Crystal record: InAl6Sb5As2 (Imm2)

This crystal was modelled from InAl6P5As2 (Imm2; itself made from AlP by substitution) by replacing P by Sb.

PBEsol: plane-wave DFT (VASP), gave the structure
HSEsol: hybrid DFT (VASP), at the PBEsol geometry
PET-MAD-S 1.6: machine-learned potential, relaxed for itself
r2SCAN: meta-GGA DFT (VASP), at the PBEsol geometry

Computing times, on virtual CPUs of a shared server
Method | k-points | One run
PBEsol (VASP) | 6×6×6 | 3.6 min on 4 CPUs
r2SCAN (VASP) | 6×6×6 | 22 min on 4 CPUs
HSEsol (VASP) | 3×3×3 | 7 min on 6 CPUs
PET-MAD-S 1.6 | n/a | under 1 s on 1 CPU
One run is the wall time to compute the 14-atom cell from scratch, at fixed geometry with those k-points, plus any analysis of its bands, orbitals and charges, which differs between methods.

data_InAl6Sb5As2
_symmetry_space_group_name_H-M 'Imm2'
_symmetry_Int_Tables_number 44
_cell_length_a 4.3
_cell_length_b 4.312
_cell_length_c 42.474
_cell_angle_alpha 90
_cell_angle_beta 90
_cell_angle_gamma 90
loop_
_atom_site_label
_atom_site_fract_x
_atom_site_fract_y
_atom_site_fract_z
Al1 0 0 0.0006
Al2 0 0 0.4272
Al3 0 0 0.8539
Al4 0 0 0.7098
Al5 0 0 0.1474
Al6 0 0 0.5741
Sb1 0 0.5 0.4639
Sb2 0.5 0 0.3905
Sb3 0.5 0 0.2459
Sb4 0.5 0 0.1107
Sb5 0 0.5 0.0373
As1 0 0.5 0.3233
As2 0 0.5 0.1785
In1 0 0 0.2871

In has 2 As at 2.65 and 2 Sb at 2.77 Å.

At 0 K, PET-MAD-S 1.6 finds no imaginary vibration in a supercell of 56 atoms.

Property | Method and value
Band gap (eV) | PBEsol gives 0.69, HSEsol gives 1.39, r2SCAN gives 1.10
Formation energy (eV/atom) | PBEsol gives −0.158, PET-MAD-S 1.6 gives −0.319
Volume per atom (Å³) | PBEsol gives 28.13, PET-MAD-S 1.6 gives 28.31
Bulk modulus (GPa) | PET-MAD-S 1.6 gives 54
Harmonic-mean electron mass (m_e) | PBEsol gives 0.103, r2SCAN gives 0.165
Harmonic-mean hole mass (m_e) | PBEsol gives 0.15, r2SCAN gives 0.19

In PBEsol the gap is direct; the valence edge is mainly Sb p.